MgAlInSiO6 (R3)

MgAlInSiO6 was modelled from MgIn2SnO6 (R3) by replacing 50% of the In by Al in an ordered pattern, then replacing Sn by Si.

We optimised the atoms and lattice with plane-wave HSE06 in VASP, keeping the symmetry. For comparison we relaxed it with r2SCAN (VASP), the machine-learned potential MACE-MPA-0 and r2SCAN+rVV10 (VASP).

Computing times, on virtual CPUs of a shared AMD EPYC server
Method | k-points | One run
HSE06 (VASP) | 3×3×3 | 7.3 min on 2 CPUs
r2SCAN (VASP) | 6×6×6 | 2.4 min on 1 CPU
r2SCAN+rVV10 (VASP) | 6×6×6 | 3 min on 2 CPUs
MVS (VASP) | 6×6×6 | 2.3 min on 1 CPU
PBE0 (VASP) | 3×3×3 | 3.8 min on 4 CPUs
HSE06+BSE (VASP) | 6×6×6 | 13 min on 16 CPUs
MACE-MPA-0 | n/a | under 1 s on 1 CPU
One run is the wall time to compute the 10-atom cell from scratch, at fixed geometry with those k-points, plus any analysis of its bands, orbitals and charges, which differs between methods. Semilocal runs correct the energies, forces and stresses of HSE06 (VASP) for a coarse k-mesh, and a single run's time leaves them out. The time of a method with +BSE in its name includes its semilocal bands and screening, but not the run whose gap it borrows.

The HSE06 k-mesh is coarse, which can put its gap about 0.05 eV off.

The crystal is trigonal (R3). Its primitive cell in extended XYZ format, in Å:
10
Lattice="2.4556 1.4177 4.5855 -2.4556 1.4177 4.5855 0 -2.8355 4.5855" pbc="T T T"
O -1.453 -0.054 5.578
O 0.68 1.285 5.578
O 0.773 -1.231 5.578
O -0.541 1.417 7.619
O 1.497 -0.24 7.619
O -0.957 -1.176 7.619
Mg 0 0 0.085
Al 0 0 10.985
In 0 0 3.846
Si 0 0 6.686

Mg has 6 O at 2.00 to 2.23 Å; Al has 6 O at 1.88 to 1.95 Å; In has 6 O at 2.08 to 2.26 Å.

Property | HSE06 | r2SCAN | MACE-MPA-0 | r2SCAN+rVV10
Band gap (eV) | 5.44 | 4.32 | n/a | 4.33
Formation energy (eV/atom) | −2.610 | −2.773 | −2.615 | −2.837
Volume per atom (Å³) | 9.58 | 9.61 | 9.92 | 9.55
Bulk modulus (GPa) | n/a | n/a | 175 | n/a
Harmonic-mean electron mass (m_e) | 0.374 | 0.380 | n/a | 0.381
Harmonic-mean hole mass (m_e) | 1.99 | 2.09 | n/a | 2.07

In HSE06 the gap is indirect; the conduction edge is mainly In s and O s. Excitons were added by the Bethe-Salpeter equation (HSE06+BSE, in VASP), on r2SCAN bands moved rigidly to the gap of HSE06. The equation's k-mesh and limited bands can put its refractive index 5% off, or 10% near the absorption edge. HSE06's gap is often 1 to 3 eV too narrow in a wide-gap crystal, and about 1 eV in a thin film, which puts the excitons too low by as much, and an index up to 15% too high. In HSE06+BSE, the mean refractive index at 589 nm is 1.87.

At 0 K, MACE-MPA-0 finds no imaginary vibration in a supercell of 80 atoms.